Relaxed structures: GaAlSb2

One point defect at a time was put into GaAlSb2: Al-on-Ga antisite; Ga-on-Sb antisite (next to 3 Al and 1 Ga); Sb vacancy (next to 1 Al and 3 Ga). The perfect cell has 28 atoms. Its lattice was held, and the atoms relaxed.

A neutral Ga-on-Sb antisite (next to 3 Al and 1 Ga) in GaAlSb2 (R3m), 28-atom cell, relaxed in PBE:
{"group": "R3", "cell": {"a": 11.64, "c": 21.529}, "sites": [["Al", "3a", 0, 0, 0.571], ["Al", "9b", 0.0445, 0.2252, 0.2374], ["Al", "9b", 0.143, 0.716, 0.5709], ["Ga", "3a", 0, 0, 0.0814], ["Ga", "3a", 0, 0, 0.1958], ["Ga", "9b", 0.05, 0.24, 0.7379], ["Ga", "9b", 0.1422, 0.7149, 0.0709], ["Sb", "3a", 0, 0, 0.6962], ["Sb", "9b", 0.0482, 0.2385, 0.3628], ["Sb", "9b", 0.0503, 0.241, 0.863], ["Sb", "9b", 0.1434, 0.7181, 0.1961], ["Sb", "9b", 0.1458, 0.7135, 0.6961]]}
